Relaxed structures: ScBi2InO6

In ScBi2InO6, one Bi atom in 8 (site 2 of 2) was replaced by Cd, Sn or Pb. All runs used one cell of 40 atoms, in which the atoms and the lattice relaxed.

ScBi2InO6 (R3), relaxed in r2SCAN+rVV10:
{"group": "R3", "cell": {"a": 5.785, "c": 14.38}, "sites": [["Bi", "3a", 0, 0, 0.4989], ["Bi", "3a", 0, 0, 0.9988], ["In", "3a", 0, 0, 0.7174], ["O", "9b", 0.0927, 0.3575, 0.2775], ["O", "9b", 0.094, 0.7256, 0.7789], ["Sc", "3a", 0, 0, 0.2164]]}

ScBi2InO6 (R3), relaxed in r2SCAN0:
{"group": "R3", "cell": {"a": 5.799, "c": 14.53}, "sites": [["Bi", "3a", 0, 0, 0.4949], ["Bi", "3a", 0, 0, 0.9949], ["In", "3a", 0, 0, 0.2829], ["O", "9b", 0.0264, 0.4421, 0.0579], ["O", "9b", 0.0353, 0.5937, 0.5563], ["Sc", "3a", 0, 0, 0.7841]]}

Cd substituting for Bi (site 2 of 2) in ScBi2InO6 (R3), 1 in 8, relaxed in r2SCAN:
{"group": "R3", "cell": {"a": 11.512, "c": 14.467}, "sites": [["Bi", "3a", 0, 0, 0.9978], ["Bi", "9b", 0.0028, 0.5021, 0.4973], ["Bi", "9b", 0.1631, 0.828, 0.3325], ["Cd", "3a", 0, 0, 0.4935], ["In", "3a", 0, 0, 0.7131], ["In", "9b", 0.1657, 0.3373, 0.0503], ["O", "9b", 0.0098, 0.3028, 0.9442], ["O", "9b", 0.013, 0.801, 0.943], ["O", "9b", 0.0151, 0.7095, 0.4457], ["O", "9b", 0.0181, 0.1993, 0.4463], ["O", "9b", 0.0271, 0.8657, 0.6194], ["O", "9b", 0.0289, 0.1502, 0.1107], ["O", "9b", 0.1791, 0.1357, 0.2756], ["O", "9b", 0.1864, 0.0471, 0.7799], ["Sc", "3a", 0, 0, 0.2145], ["Sc", "9b", 0.006, 0.5042, 0.2163]]}

Cd substituting for Bi (site 2 of 2) in ScBi2InO6 (R3), 1 in 8, relaxed in PBEsol:
{"group": "R3", "cell": {"a": 11.462, "c": 14.43}, "sites": [["Bi", "3a", 0, 0, 0.9956], ["Bi", "9b", 0.0028, 0.5019, 0.4956], ["Bi", "9b", 0.1635, 0.8296, 0.3311], ["Cd", "3a", 0, 0, 0.4935], ["In", "3a", 0, 0, 0.7132], ["In", "9b", 0.1658, 0.337, 0.0502], ["O", "9b", 0.0092, 0.3045, 0.9445], ["O", "9b", 0.0119, 0.8028, 0.9439], ["O", "9b", 0.0149, 0.708, 0.4468], ["O", "9b", 0.0183, 0.1986, 0.4466], ["O", "9b", 0.0257, 0.1497, 0.1112], ["O", "9b", 0.0273, 0.8654, 0.6194], ["O", "9b", 0.1785, 0.1373, 0.2756], ["O", "9b", 0.1863, 0.0457, 0.7809], ["Sc", "3a", 0, 0, 0.2142], ["Sc", "9b", 0.0061, 0.5042, 0.2162]]}

Cd substituting for Bi (site 2 of 2) in ScBi2InO6 (R3), 1 in 8, relaxed in r2SCAN+rVV10:
{"group": "R3", "cell": {"a": 11.481, "c": 14.341}, "sites": [["Bi", "3a", 0, 0, 0.9958], ["Bi", "9b", 0.0026, 0.5023, 0.4954], ["Bi", "9b", 0.1632, 0.8287, 0.3309], ["Cd", "3a", 0, 0, 0.4929], ["In", "3a", 0, 0, 0.714], ["In", "9b", 0.1657, 0.3371, 0.0506], ["O", "9b", 0.01, 0.304, 0.9447], ["O", "9b", 0.013, 0.8017, 0.9437], ["O", "9b", 0.0151, 0.7093, 0.4463], ["O", "9b", 0.0184, 0.1991, 0.4463], ["O", "9b", 0.0274, 0.8659, 0.62], ["O", "9b", 0.0279, 0.15, 0.111], ["O", "9b", 0.1791, 0.1368, 0.2759], ["O", "9b", 0.1864, 0.0466, 0.7805], ["Sc", "3a", 0, 0, 0.2146], ["Sc", "9b", 0.0058, 0.5039, 0.2166]]}

Cd substituting for Bi (site 2 of 2) in ScBi2InO6 (R3), 1 in 8, relaxed in HSE06:
{"group": "R3", "cell": {"a": 11.491, "c": 14.537}, "sites": [["Bi", "3a", 0, 0, 0.0005], ["Bi", "9b", 0.0028, 0.5022, 0.5003], ["Bi", "9b", 0.1624, 0.8265, 0.3348], ["Cd", "3a", 0, 0, 0.4938], ["In", "3a", 0, 0, 0.7127], ["In", "9b", 0.1654, 0.3375, 0.0502], ["O", "9b", 0.0102, 0.3027, 0.9432], ["O", "9b", 0.0133, 0.7996, 0.9419], ["O", "9b", 0.0152, 0.7104, 0.4448], ["O", "9b", 0.0181, 0.1994, 0.4461], ["O", "9b", 0.0259, 0.8646, 0.6191], ["O", "9b", 0.0307, 0.1503, 0.11], ["O", "9b", 0.1791, 0.1356, 0.275], ["O", "9b", 0.1869, 0.048, 0.7791], ["Sc", "3a", 0, 0, 0.2139], ["Sc", "9b", 0.0062, 0.5046, 0.2161]]}

Sn substituting for Bi (site 2 of 2) in ScBi2InO6 (R3), 1 in 8, spin-polarized, relaxed in r2SCAN:
{"group": "R3", "cell": {"a": 11.56, "c": 14.491}, "sites": [["Bi", "3a", 0, 0, 0.0009], ["Bi", "9b", 0.001, 0.5017, 0.9995], ["Bi", "9b", 0.166, 0.8326, 0.8334], ["In", "3a", 0, 0, 0.7167], ["In", "9b", 0.167, 0.3357, 0.0508], ["O", "9b", 0.0094, 0.2979, 0.9452], ["O", "9b", 0.0122, 0.7976, 0.9434], ["O", "9b", 0.0169, 0.2036, 0.4471], ["O", "9b", 0.0169, 0.7105, 0.4448], ["O", "9b", 0.0282, 0.8772, 0.6084], ["O", "9b", 0.0321, 0.1502, 0.112], ["O", "9b", 0.1799, 0.1311, 0.2759], ["O", "9b", 0.1862, 0.0485, 0.7778], ["Sc", "3a", 0, 0, 0.2166], ["Sc", "9b", 0.002, 0.5021, 0.216], ["Sn", "3a", 0, 0, 0.5054]]}

Sn substituting for Bi (site 2 of 2) in ScBi2InO6 (R3), 1 in 8, spin-polarized, relaxed in PBEsol:
{"group": "R3", "cell": {"a": 11.499, "c": 14.446}, "sites": [["Bi", "3a", 0, 0, 0.9979], ["Bi", "9b", 0.0008, 0.5018, 0.9971], ["Bi", "9b", 0.1663, 0.8326, 0.831], ["In", "3a", 0, 0, 0.7171], ["In", "9b", 0.1669, 0.3359, 0.0506], ["O", "9b", 0.0085, 0.3009, 0.9456], ["O", "9b", 0.0111, 0.8002, 0.9444], ["O", "9b", 0.0164, 0.7081, 0.4461], ["O", "9b", 0.0168, 0.1997, 0.4477], ["O", "9b", 0.0269, 0.8744, 0.6099], ["O", "9b", 0.0285, 0.1501, 0.1126], ["O", "9b", 0.179, 0.1339, 0.2762], ["O", "9b", 0.1865, 0.0463, 0.7791], ["Sc", "3a", 0, 0, 0.2159], ["Sc", "9b", 0.0018, 0.5021, 0.216], ["Sn", "3a", 0, 0, 0.5033]]}

Sn substituting for Bi (site 2 of 2) in ScBi2InO6 (R3), 1 in 8, spin-polarized, relaxed in r2SCAN+rVV10:
{"group": "R3", "cell": {"a": 11.524, "c": 14.352}, "sites": [["Bi", "3a", 0, 0, 0.9985], ["Bi", "9b", 0.0008, 0.5014, 0.9973], ["Bi", "9b", 0.166, 0.8322, 0.8312], ["In", "3a", 0, 0, 0.7175], ["In", "9b", 0.1669, 0.3357, 0.0512], ["O", "9b", 0.0091, 0.2994, 0.946], ["O", "9b", 0.0122, 0.7991, 0.9442], ["O", "9b", 0.0166, 0.7093, 0.4455], ["O", "9b", 0.0169, 0.2021, 0.4475], ["O", "9b", 0.0272, 0.8764, 0.6091], ["O", "9b", 0.0306, 0.15, 0.1125], ["O", "9b", 0.1803, 0.1325, 0.2762], ["O", "9b", 0.1865, 0.0479, 0.7784], ["Sc", "3a", 0, 0, 0.2169], ["Sc", "9b", 0.0019, 0.5021, 0.2163], ["Sn", "3a", 0, 0, 0.5039]]}

Sn substituting for Bi (site 2 of 2) in ScBi2InO6 (R3), 1 in 8, spin-polarized, relaxed in r2SCAN0:
{"group": "R3", "cell": {"a": 11.536, "c": 14.452}, "sites": [["Bi", "3a", 0, 0, 0.0044], ["Bi", "9b", 0.0005, 0.5006, 0.5034], ["Bi", "9b", 0.0018, 0.5022, 0.0025], ["In", "3a", 0, 0, 0.717], ["In", "9b", 0.1672, 0.3355, 0.0512], ["O", "9b", 0.0113, 0.2942, 0.9436], ["O", "9b", 0.0133, 0.7942, 0.942], ["O", "9b", 0.0176, 0.2083, 0.4455], ["O", "9b", 0.0179, 0.7145, 0.4433], ["O", "9b", 0.0318, 0.8813, 0.6076], ["O", "9b", 0.0366, 0.1501, 0.1113], ["O", "9b", 0.1807, 0.128, 0.2756], ["O", "9b", 0.1863, 0.0515, 0.7766], ["Sc", "3a", 0, 0, 0.2168], ["Sc", "9b", 0.002, 0.5019, 0.2158], ["Sn", "3a", 0, 0, 0.5094]]}

Sn substituting for Bi (site 2 of 2) in ScBi2InO6 (R3), 1 in 8, spin-polarized, relaxed in HSE06:
{"group": "R3", "cell": {"a": 11.561, "c": 14.591}, "sites": [["Bi", "3a", 0, 0, 0.0042], ["Bi", "9b", 0.0004, 0.5005, 0.5035], ["Bi", "9b", 0.0015, 0.5021, 0.0027], ["In", "3a", 0, 0, 0.7167], ["In", "9b", 0.1673, 0.3356, 0.0507], ["O", "9b", 0.0105, 0.2959, 0.9435], ["O", "9b", 0.0124, 0.7955, 0.9422], ["O", "9b", 0.0173, 0.2063, 0.4457], ["O", "9b", 0.0175, 0.7128, 0.4437], ["O", "9b", 0.0309, 0.8795, 0.6078], ["O", "9b", 0.0344, 0.1503, 0.1112], ["O", "9b", 0.1798, 0.1294, 0.2754], ["O", "9b", 0.186, 0.0498, 0.7769], ["Sc", "3a", 0, 0, 0.2162], ["Sc", "9b", 0.002, 0.502, 0.2155], ["Sn", "3a", 0, 0, 0.5091]]}

Pb substituting for Bi (site 2 of 2) in ScBi2InO6 (R3), 1 in 8, spin-polarized, relaxed in r2SCAN:
{"group": "R3", "cell": {"a": 11.582, "c": 14.524}, "sites": [["Bi", "3a", 0, 0, 0.0004], ["Bi", "9b", 0.0002, 0.4994, 0.5], ["Bi", "9b", 0.1636, 0.8265, 0.3324], ["In", "3a", 0, 0, 0.7157], ["In", "9b", 0.166, 0.3346, 0.0495], ["O", "9b", 0.0106, 0.2972, 0.9436], ["O", "9b", 0.0127, 0.7981, 0.9431], ["O", "9b", 0.0159, 0.2062, 0.4474], ["O", "9b", 0.0165, 0.713, 0.4446], ["O", "9b", 0.031, 0.1498, 0.1113], ["O", "9b", 0.0312, 0.8725, 0.6157], ["O", "9b", 0.1795, 0.131, 0.2758], ["O", "9b", 0.1863, 0.0489, 0.7784], ["Pb", "3a", 0, 0, 0.4953], ["Sc", "3a", 0, 0, 0.2157], ["Sc", "9b", 0.0009, 0.5016, 0.2166]]}

Pb substituting for Bi (site 2 of 2) in ScBi2InO6 (R3), 1 in 8, spin-polarized, relaxed in PBEsol:
{"group": "R3", "cell": {"a": 11.523, "c": 14.47}, "sites": [["Bi", "3a", 0, 0, 0.9977], ["Bi", "9b", 0.0002, 0.4999, 0.4975], ["Bi", "9b", 0.1646, 0.829, 0.3305], ["In", "3a", 0, 0, 0.7161], ["In", "9b", 0.1664, 0.3343, 0.0494], ["O", "9b", 0.0105, 0.3009, 0.9441], ["O", "9b", 0.0114, 0.8009, 0.9442], ["O", "9b", 0.0166, 0.2056, 0.447], ["O", "9b", 0.0166, 0.7108, 0.4461], ["O", "9b", 0.0274, 0.1496, 0.1121], ["O", "9b", 0.0316, 0.8722, 0.6158], ["O", "9b", 0.1784, 0.1345, 0.2764], ["O", "9b", 0.1859, 0.046, 0.7798], ["Pb", "3a", 0, 0, 0.4953], ["Sc", "3a", 0, 0, 0.2154], ["Sc", "9b", 0.0004, 0.501, 0.2166]]}

Pb substituting for Bi (site 2 of 2) in ScBi2InO6 (R3), 1 in 8, spin-polarized, relaxed in r2SCAN+rVV10:
{"group": "R3", "cell": {"a": 11.545, "c": 14.383}, "sites": [["Bi", "3a", 0, 0, 0.9981], ["Bi", "9b", 0.0001, 0.4996, 0.4979], ["Bi", "9b", 0.1641, 0.8274, 0.3304], ["In", "3a", 0, 0, 0.7165], ["In", "9b", 0.1662, 0.3344, 0.05], ["O", "9b", 0.0109, 0.299, 0.9442], ["O", "9b", 0.0125, 0.7995, 0.9438], ["O", "9b", 0.0161, 0.2057, 0.4476], ["O", "9b", 0.0168, 0.7123, 0.4453], ["O", "9b", 0.0296, 0.1496, 0.1118], ["O", "9b", 0.0311, 0.8725, 0.6162], ["O", "9b", 0.1795, 0.1327, 0.2763], ["O", "9b", 0.1863, 0.0477, 0.779], ["Pb", "3a", 0, 0, 0.4942], ["Sc", "3a", 0, 0, 0.2159], ["Sc", "9b", 0.0007, 0.5013, 0.2169]]}

Pb substituting for Bi (site 2 of 2) in ScBi2InO6 (R3), 1 in 8, spin-polarized, relaxed in r2SCAN0:
{"group": "R3", "cell": {"a": 11.54, "c": 14.465}, "sites": [["Bi", "3a", 0, 0, 0.0036], ["Bi", "9b", 0.0003, 0.4992, 0.5032], ["Bi", "9b", 0.1621, 0.8232, 0.3342], ["In", "3a", 0, 0, 0.7159], ["In", "9b", 0.1654, 0.3355, 0.0501], ["O", "9b", 0.0108, 0.2928, 0.943], ["O", "9b", 0.014, 0.794, 0.9416], ["O", "9b", 0.0155, 0.2051, 0.4483], ["O", "9b", 0.0166, 0.7153, 0.4429], ["O", "9b", 0.0295, 0.8725, 0.6152], ["O", "9b", 0.0362, 0.1499, 0.1103], ["O", "9b", 0.1807, 0.1267, 0.2751], ["O", "9b", 0.1872, 0.0527, 0.777], ["Pb", "3a", 0, 0, 0.4965], ["Sc", "3a", 0, 0, 0.2158], ["Sc", "9b", 0.0018, 0.5023, 0.2162]]}

Pb substituting for Bi (site 2 of 2) in ScBi2InO6 (R3), 1 in 8, spin-polarized, relaxed in HSE06:
{"group": "R3", "cell": {"a": 11.57, "c": 14.61}, "sites": [["Bi", "3a", 0, 0, 0.0036], ["Bi", "9b", 0.0005, 0.4993, 0.5033], ["Bi", "9b", 0.1624, 0.8242, 0.3349], ["In", "3a", 0, 0, 0.7154], ["In", "9b", 0.1654, 0.3352, 0.0496], ["O", "9b", 0.0103, 0.2946, 0.9428], ["O", "9b", 0.0132, 0.7957, 0.9418], ["O", "9b", 0.0158, 0.2047, 0.4477], ["O", "9b", 0.0161, 0.7138, 0.4434], ["O", "9b", 0.0299, 0.872, 0.6151], ["O", "9b", 0.0335, 0.15, 0.1103], ["O", "9b", 0.1799, 0.1283, 0.2749], ["O", "9b", 0.1868, 0.0513, 0.7774], ["Pb", "3a", 0, 0, 0.4973], ["Sc", "3a", 0, 0, 0.2153], ["Sc", "9b", 0.0015, 0.5022, 0.2161]]}
